Relaxed structures: LuTaO4

Films of LuTaO4 with (001) faces were cut to different thicknesses. Each has the bulk's composition, and bare surfaces. The in-plane lattice was held at the bulk's, and all atoms relaxed.

The (001) surface of LuTaO4 (P2/c), 5.2 Å film, relaxed in PBE (VASP):
12
Lattice="5.0057 0 0 0 5.755 0 0 0 17.7494" pbc="T T F"
O 1.486 3.308 6.653
O 1.245 0.506 6.763
Ta 2.133 1.846 7.637
Lu 0.179 4.683 7.624
O 3.759 0.802 8.164
O 3.484 3.57 8.494
O 1.22 2.185 9.256
O 0.945 4.953 9.585
Lu 4.526 1.072 10.125
Ta 2.572 3.909 10.112
O 3.46 5.249 10.986
O 3.218 2.447 11.096

The (001) surface of LuTaO4 (P2/c), 7.9 Å film, relaxed in PBE (VASP):
18
Lattice="5.0057 0 0 0 5.755 0 0 0 20.3693" pbc="T T F"
O 1.483 3.344 6.663
O 1.298 0.543 6.775
Lu 0.057 4.747 7.507
Ta 2.214 1.896 7.629
O 3.816 0.807 8.138
O 3.435 3.533 8.605
O 1.277 2.209 9.262
O 1.008 5.061 9.378
Lu 4.78 1.001 10.185
Ta 2.277 3.88 10.185
O 3.546 5.061 10.991
O 3.277 2.209 11.108
O 1.118 3.533 11.765
O 0.737 0.807 12.231
Ta 2.339 1.896 12.74
Lu 4.497 4.747 12.863
O 3.255 0.543 13.594
O 3.071 3.344 13.706

The (001) surface of LuTaO4 (P2/c), 10.5 Å film, relaxed in PBE (VASP):
24
Lattice="5.0057 0 0 0 5.755 0 0 0 22.9892" pbc="T T F"
O 1.248 0.484 6.746
O 1.584 3.288 6.672
Lu 0.122 4.64 7.544
Ta 2.2 1.787 7.624
O 3.79 0.676 8.107
O 3.534 3.382 8.658
O 1.29 2.137 9.253
O 1.055 4.993 9.39
Lu 4.646 1.047 10.112
Ta 2.401 3.849 10.183
O 3.561 5.09 10.997
O 3.27 2.286 11.239
O 1.133 3.469 11.75
O 0.842 0.665 11.993
Ta 2.002 1.906 12.806
Lu 4.763 4.708 12.877
O 3.348 0.762 13.6
O 3.113 3.618 13.737
O 0.869 2.373 14.331
O 0.613 5.079 14.882
Lu 4.281 1.115 15.446
Ta 2.203 3.968 15.365
O 3.155 5.271 16.244
O 2.819 2.466 16.317
